Relaxed structures: CaHe2ZrF6

In CaHe2ZrF6, every Zr atom was replaced by Ti, Sn or Hf. Each began in the structure of CaHe2ZrF6, and the atoms and the lattice relaxed within its symmetry.

CaHe2TiF6 (Fm-3m), relaxed in PBEsol:
{"group": "Fm-3m", "cell": {"a": 8.244}, "sites": [["Ca", "4a", 0, 0, 0], ["F", "24e", 0, 0, 0.2731], ["He", "8c", 0.25, 0.25, 0.25], ["Ti", "4b", 0, 0, 0.5]]}

CaHe2SnF6 (Fm-3m), relaxed in PBEsol:
{"group": "Fm-3m", "cell": {"a": 8.441}, "sites": [["Ca", "4a", 0, 0, 0], ["F", "24e", 0, 0, 0.2658], ["He", "8c", 0.25, 0.25, 0.25], ["Sn", "4b", 0, 0, 0.5]]}

CaHe2HfF6 (Fm-3m), relaxed in PBEsol (doubtful: two programs disagree under PBEsol):
{"group": "Fm-3m", "cell": {"a": 8.504}, "sites": [["Ca", "4a", 0, 0, 0], ["F", "24e", 0, 0, 0.2646], ["He", "8c", 0.25, 0.25, 0.25], ["Hf", "4b", 0, 0, 0.5]]}

CaHe2TiF6 (Fm-3m), held on the lattice of CaHe2ZrF6, relaxed in r2SCAN:
{"group": "Fm-3m", "cell": {"a": 8.539}, "sites": [["Ca", "4a", 0, 0, 0], ["F", "24e", 0, 0, 0.2781], ["He", "8c", 0.25, 0.25, 0.25], ["Ti", "4b", 0, 0, 0.5]]}

CaHe2TiF6 (Fm-3m), held on the lattice of CaHe2ZrF6, relaxed in PBEsol:
{"group": "Fm-3m", "cell": {"a": 8.523}, "sites": [["Ca", "4a", 0, 0, 0], ["F", "24e", 0, 0, 0.2779], ["He", "8c", 0.25, 0.25, 0.25], ["Ti", "4b", 0, 0, 0.5]]}
